Relaxed structures: LaCu2Si2

Films of LaCu2Si2 with (100) faces were cut to different thicknesses. Each has the bulk's composition, and bare surfaces. Indices refer to the conventional cell of the ordered crystal (I4/mmm). The in-plane lattice was held at the bulk's, and all atoms relaxed.

The (100) surface of LaCu2Si2 (I4/mmm), 4.2 Å film, relaxed in PBE:
10
Lattice="4.1621 0 0 0 9.9468 0 0 0 15.0822" pbc="T T F"
Si 2.081 1.218 6.503
Si 2.081 8.729 6.503
La 2.081 4.973 6.557
Cu 0 2.378 6.655
Cu 0 7.569 6.655
Cu 2.081 2.596 8.427
Cu 2.081 7.351 8.427
La 0 0 8.526
Si 0 3.756 8.579
Si 0 6.191 8.579

The (100) surface of LaCu2Si2 (I4/mmm), 4.2 Å film, relaxed in r2SCAN:
10
Lattice="4.1528 0 0 0 9.8789 0 0 0 15.0822" pbc="T T F"
Si 2.076 1.203 6.492
La 2.076 4.939 6.529
Si 2.076 8.676 6.492
Cu 0 2.351 6.709
Cu 0 7.528 6.709
Cu 2.076 2.588 8.374
Cu 2.076 7.291 8.374
La 0 0 8.554
Si 0 3.736 8.59
Si 0 6.143 8.59

The (100) surface of LaCu2Si2 (I4/mmm), 6.2 Å film, relaxed in PBE:
15
Lattice="4.1621 0 0 0 9.9468 0 0 0 17.1644" pbc="T T F"
Si 2.081 1.215 6.406
Si 2.081 8.731 6.406
La 2.081 4.973 6.552
Cu 0 2.373 6.65
Cu 0 7.574 6.65
La 0 0 8.582
Cu 2.081 2.465 8.582
Si 0 3.768 8.582
Si 0 6.178 8.582
Cu 2.081 7.482 8.582
Cu 0 2.373 10.514
Cu 0 7.574 10.514
La 2.081 4.973 10.612
Si 2.081 1.215 10.758
Si 2.081 8.731 10.758

The (100) surface of LaCu2Si2 (I4/mmm), 6.2 Å film, relaxed in r2SCAN:
15
Lattice="4.1528 0 0 0 9.8789 0 0 0 17.1644" pbc="T T F"
Si 2.076 1.219 6.419
Si 2.076 8.66 6.419
La 2.076 4.939 6.532
Cu 0 2.353 6.685
Cu 0 7.526 6.685
La 0 0 8.582
Cu 2.076 2.459 8.582
Si 0 3.74 8.582
Si 0 6.138 8.582
Cu 2.076 7.42 8.582
Cu 0 2.353 10.48
Cu 0 7.526 10.48
La 2.076 4.939 10.632
Si 2.076 1.219 10.745
Si 2.076 8.66 10.745

The (100) surface of LaCu2Si2 (I4/mmm), 8.3 Å film, relaxed in PBE:
20
Lattice="4.1621 0 0 0 9.9468 0 0 0 19.2466" pbc="T T F"
Si 2.081 1.23 6.432
Si 2.081 8.717 6.432
La 2.081 4.973 6.514
Cu 0 2.355 6.642
Cu 0 7.592 6.642
Si 0 3.758 8.538
Si 0 6.189 8.538
La 0 0 8.613
Cu 2.081 2.478 8.585
Cu 2.081 7.468 8.585
La 2.081 4.973 10.633
Si 2.081 1.215 10.709
Cu 0 2.495 10.662
Cu 0 7.452 10.662
Si 2.081 8.731 10.709
Cu 2.081 2.618 12.605
Cu 2.081 7.329 12.605
La 0 0 12.733
Si 0 3.744 12.814
Si 0 6.203 12.814

The (100) surface of LaCu2Si2 (I4/mmm), 8.3 Å film, relaxed in r2SCAN:
20
Lattice="4.1528 0 0 0 9.8789 0 0 0 19.2466" pbc="T T F"
Si 2.076 1.231 6.441
Si 2.076 8.648 6.441
La 2.076 4.939 6.501
Cu 0 2.338 6.68
Cu 0 7.541 6.68
Si 0 3.727 8.546
Si 0 6.152 8.546
La 0 0 8.611
Cu 2.076 2.463 8.581
Cu 2.076 7.416 8.581
La 2.076 4.939 10.636
Si 2.076 1.212 10.701
Cu 0 2.477 10.666
Cu 0 7.402 10.666
Si 2.076 8.667 10.701
Cu 2.076 2.602 12.566
Cu 2.076 7.277 12.566
La 0 0 12.745
Si 0 3.709 12.805
Si 0 6.17 12.805
